Crystal record: NbMoW2S3Se5 (Pm)

This crystal was derived from NbW3S3Se5 (Pm; itself made from WSe2 by substitution) by replacing 33.3% of the W by Mo in an ordered pattern.

How was it computed?
VASP relaxed the cell in PBE+D3(BJ), with PBE PAW potentials (S, Se, Nb_sv, Mo_sv, W_sv), a 450 eV cutoff, Gaussian smearing of 0.1 eV.

Computing times, on virtual CPUs of a shared server
Method | k-points | One run
PBE+D3(BJ) (VASP) | 6×10×3 | 3.1 min on 4 CPUs
r2SCAN+rVV10 (VASP) | 6×10×3 | 4.5 min on 6 CPUs
One run is the wall time to compute the 12-atom cell from scratch, at fixed geometry with those k-points, plus any analysis of its bands, orbitals and charges, which differs between methods.

The density of states is a broadened average over interpolated bands, and can be 20% or more from the value at the Fermi level itself. The formation energy's elemental references include the S8 molecule.

Where are the atoms?
The crystal is monoclinic (Pm). Its primitive cell in extended XYZ format, in Å:
12
Lattice="5.6617 0 0.0004 0 3.269 0 -0.1153 0 12.4487" pbc="T T T"
S 1.798 1.634 7.721
S 3.767 1.634 4.67
S 3.772 1.634 1.594
Se 1.796 1.634 11.045
Se 0.937 0 4.806
Se 0.931 0 1.463
Se 4.593 0 10.959
Se 4.592 0 7.604
Nb 0.892 0 9.283
Mo 1.91 1.634 3.132
W 3.613 1.634 9.281
W 4.677 0 3.136

What does the calculation predict?
Property | PBE+D3(BJ)
Formation energy (eV/atom) | −0.787
Volume per atom (Å³) | 19.20
Density of states within 0.4 eV of E_F (states/eV per atom) | 0.25

It has no band gap in PBE+D3(BJ), and the states at the Fermi level are mainly W d and Nb d. The tight-binding model GFN1-xTB has no result, as it relaxes the crystal to another structure.